Relaxed structures: ScGaN2

In ScGaN2, every Ga atom was replaced by Al or In. Each began in the structure of ScGaN2, and the atoms and the lattice relaxed within its symmetry.

ScAlN2 (Cm), relaxed in LDA (Quantum ESPRESSO):
{"group": "Cm", "cell": {"a": 10.494, "b": 3.44, "c": 7.432, "beta": 90.76}, "sites": [["Al", "2a", 0.0902, 0, 0.7578], ["Al", "2a", 0.2007, 0.5, 0.0284], ["Al", "2a", 0.3657, 0, 0.7082], ["N", "2a", 0.0409, 0.5, 0.8541], ["N", "2a", 0.0975, 0.5, 0.2427], ["N", "2a", 0.1974, 0, 0.5522], ["N", "2a", 0.2513, 0, 0.917], ["N", "2a", 0.3661, 0.5, 0.1988], ["N", "2a", 0.4215, 0.5, 0.6104], ["Sc", "2a", 0.0347, 0, 0.3718], ["Sc", "2a", 0.2594, 0.5, 0.4311], ["Sc", "2a", 0.4245, 0, 0.0774]]}

ScInN2 (Cm), relaxed in LDA (Quantum ESPRESSO):
{"group": "Cm", "cell": {"a": 12.307, "b": 3.517, "c": 8.077, "beta": 101.91}, "sites": [["In", "2a", 0.1102, 0, 0.2278], ["In", "2a", 0.2233, 0.5, 0.9402], ["In", "2a", 0.3874, 0, 0.2852], ["N", "2a", 0.0177, 0.5, 0.1461], ["N", "2a", 0.0711, 0.5, 0.7566], ["N", "2a", 0.1792, 0, 0.4931], ["N", "2a", 0.242, 0, 0.0905], ["N", "2a", 0.3603, 0.5, 0.8074], ["N", "2a", 0.3995, 0.5, 0.4356], ["Sc", "2a", 0.0468, 0, 0.6161], ["Sc", "2a", 0.2684, 0.5, 0.561], ["Sc", "2a", 0.4442, 0, 0.8905]]}

ScAlN2 (Cm), held on the lattice of ScGaN2, relaxed in LDA (Quantum ESPRESSO):
{"group": "Cm", "cell": {"a": 11.302, "b": 3.351, "c": 7.673, "beta": 96.84}, "sites": [["Al", "2a", 0.1129, 0, 0.2256], ["Al", "2a", 0.2254, 0.5, 0.9495], ["Al", "2a", 0.3856, 0, 0.2799], ["N", "2a", 0.0313, 0.5, 0.167], ["N", "2a", 0.0917, 0.5, 0.7703], ["N", "2a", 0.1684, 0, 0.4641], ["N", "2a", 0.2518, 0, 0.0856], ["N", "2a", 0.3592, 0.5, 0.8088], ["N", "2a", 0.3937, 0.5, 0.4042], ["Sc", "2a", 0.0328, 0, 0.6189], ["Sc", "2a", 0.2548, 0.5, 0.5607], ["Sc", "2a", 0.4424, 0, 0.9153]]}
